Relaxed structures: Ti2N

Films of Ti2N with (11-20) faces were cut to different thicknesses. Each has the bulk's composition, and bare surfaces. The in-plane lattice was held at the bulk's, and all atoms relaxed.

The (11-20) surface of Ti2N (R-3m), 4.5 Å film, relaxed in PBEsol (VASP):
9
Lattice="5.0264 0 0 -1.7804 4.866 0 0 0 15.9915" pbc="T T F"
N -0.89 2.433 6.542
Ti 0.62 1.251 6.562
Ti 2.626 3.615 6.562
N 0 0 7.996
Ti 3.318 1.238 7.996
Ti -0.072 3.628 7.996
Ti 0.62 1.251 9.43
N -0.89 2.433 9.449
Ti 2.626 3.615 9.43

The (11-20) surface of Ti2N (R-3m), 6.0 Å film, relaxed in PBEsol (VASP):
12
Lattice="5.0264 0 0 -1.7804 4.866 0 0 0 17.4873" pbc="T T F"
Ti 0.64 1.278 6.545
N -0.89 2.433 6.537
Ti 2.606 3.588 6.545
N 0 0 7.98
Ti 3.382 1.233 8.008
Ti -0.136 3.633 8.008
Ti 0.755 1.2 9.479
N -0.89 2.433 9.507
Ti 2.491 3.666 9.479
N 0 0 10.95
Ti 3.496 1.155 10.942
Ti -0.25 3.711 10.942

The (11-20) surface of Ti2N (R-3m), 7.5 Å film, relaxed in PBEsol (VASP):
15
Lattice="5.0264 0 0 -1.7804 4.866 0 0 0 18.983" pbc="T T F"
Ti 0.632 1.259 6.536
N -0.89 2.433 6.539
Ti 2.614 3.607 6.536
N 0 0 7.983
Ti 3.353 1.228 7.986
Ti -0.107 3.638 7.986
Ti 0.715 1.184 9.492
N -0.89 2.433 9.492
Ti 2.531 3.682 9.492
N 0 0 11
Ti 3.353 1.228 10.997
Ti -0.107 3.638 10.997
Ti 0.632 1.259 12.447
N -0.89 2.433 12.444
Ti 2.614 3.607 12.447
